Monoclinic In2YAl3N6 from first principles

This crystal was derived from In2GaAl3N6 (Cm; itself made from AlN by substitution) by replacing Ga by Y.

Method
VASP relaxed the cell in PBEsol, with PBE PAW potentials (N, Al, Y_sv, In_d), a 520 eV cutoff, Gaussian smearing of 0.02 eV. That geometry also served for the hybrid HSE06@PBE (GPAW) and r2SCAN (VASP). A copy was also relaxed with the machine-learned potential SevenNet-0.

Computing times, on virtual CPUs of a shared server
Method | k-points | One run
PBEsol (VASP) | 8×8×4 | not given
r2SCAN (VASP) | 8×8×4 | not given
HSE06@PBE (GPAW) | 5×5×2 | 7.2 min on 8 CPUs
SevenNet-0 | n/a | under 1 s on 1 CPU
One run is the wall time to compute the 12-atom cell from scratch, at fixed geometry with those k-points, plus any analysis of its bands, orbitals and charges, which differs between methods.

Structure
The crystal is monoclinic (Cm). Its primitive cell in fractional coordinates:
a, b, c = 3.344, 6.394, 7.839 Å; α, β, γ = 103.38°, 90°, 105.16°
N 0.132 0.264 0.177
N 0.7522 0.5044 0.883
N 0.5071 0.0141 0.873
N 0.079 0.158 0.5882
N 0.8244 0.6487 0.483
N 0.4418 0.8836 0.2488
Al 0.5555 0.111 0.1171
Al 0.6093 0.2185 0.7308
Al 0.9487 0.8974 0.382
Y 0.9006 0.8012 0.7699
In 0.2747 0.5494 0.0603
In 0.2148 0.4295 0.4471

Y has 4 N at 2.16 to 2.22 Å; Al has 4 N at 1.86 to 2.00 Å; In has 4 N at 2.12 to 2.23 Å.

Properties
Property | Method and value
Band gap (eV) | PBEsol gives 1.48, HSE06@PBE gives 2.60, r2SCAN gives 1.95
Formation energy (eV/atom) | PBEsol gives −0.946, SevenNet-0 gives −0.859
Volume per atom (Å³) | PBEsol gives 13.09, SevenNet-0 gives 13.54
Bulk modulus (GPa) | SevenNet-0 gives 147
Harmonic-mean electron mass (m_e) | PBEsol gives 0.210
Harmonic-mean hole mass (m_e) | PBEsol gives 1.35

In PBEsol the gap is indirect; the valence edge is mainly N p.

Stability
At 0 K, SevenNet-0 finds no imaginary vibration in a supercell of 24 atoms.